Relaxed structures: Ge3N4

In Ge3N4, one Ge atom in 12 (6-fold site) was replaced by Sc, Zr or Sn. All runs used one cell of 28 atoms, in which the atoms and the lattice relaxed.

Sc substituting for Ge (6-fold site) in Ge3N4 (Fd-3m), 1 in 12, relaxed in PBEsol (GPAW):
{"group": "P2/m", "cell": {"a": 5.845, "b": 5.893, "c": 8.314, "beta": 90.51}, "sites": [["Ge", "1c", 0, 0, 0.5], ["Ge", "1e", 0.5, 0.5, 0], ["Ge", "1g", 0.5, 0, 0.5], ["Ge", "2m", 0.2591, 0, 0.8743], ["Ge", "2n", 0.2498, 0.5, 0.6207], ["Ge", "4o", 0.2482, 0.2493, 0.251], ["N", "2m", 0.0143, 0, 0.2586], ["N", "2m", 0.4817, 0, 0.2623], ["N", "2n", 0.0171, 0.5, 0.2561], ["N", "2n", 0.4812, 0.5, 0.2416], ["N", "4o", 0.2517, 0.2317, 0.4918], ["N", "4o", 0.2635, 0.2548, 0.0096], ["Sc", "1b", 0, 0.5, 0]]}

Zr substituting for Ge (6-fold site) in Ge3N4 (Fd-3m), 1 in 12, relaxed in PBEsol (GPAW):
{"group": "P2/m", "cell": {"a": 5.893, "b": 5.905, "c": 8.312, "beta": 90.17}, "sites": [["Ge", "1c", 0, 0, 0.5], ["Ge", "1e", 0.5, 0.5, 0], ["Ge", "1g", 0.5, 0, 0.5], ["Ge", "2m", 0.2593, 0, 0.874], ["Ge", "2n", 0.2505, 0.5, 0.6193], ["Ge", "4o", 0.2513, 0.2477, 0.253], ["N", "2m", 0.0156, 0, 0.2584], ["N", "2m", 0.4823, 0, 0.2627], ["N", "2n", 0.0172, 0.5, 0.2578], ["N", "2n", 0.481, 0.5, 0.2417], ["N", "4o", 0.2523, 0.2308, 0.4922], ["N", "4o", 0.2631, 0.2544, 0.0092], ["Zr", "1b", 0, 0.5, 0]]}

Sn substituting for Ge (6-fold site) in Ge3N4 (Fd-3m), 1 in 12, relaxed in PBEsol (GPAW):
{"group": "P2/m", "cell": {"a": 5.892, "b": 5.875, "c": 8.31, "beta": 90.2}, "sites": [["Ge", "1a", 0, 0, 0], ["Ge", "1d", 0.5, 0, 0], ["Ge", "1h", 0.5, 0.5, 0.5], ["Ge", "2m", 0.2547, 0, 0.6261], ["Ge", "2n", 0.2495, 0.5, 0.8788], ["Ge", "4o", 0.2537, 0.2484, 0.2468], ["N", "2m", 0.0163, 0, 0.2419], ["N", "2m", 0.4839, 0, 0.2381], ["N", "2n", 0.022, 0.5, 0.2451], ["N", "2n", 0.4853, 0.5, 0.2573], ["N", "4o", 0.2515, 0.2311, 0.0078], ["N", "4o", 0.2625, 0.2579, 0.489], ["Sn", "1f", 0, 0.5, 0.5]]}
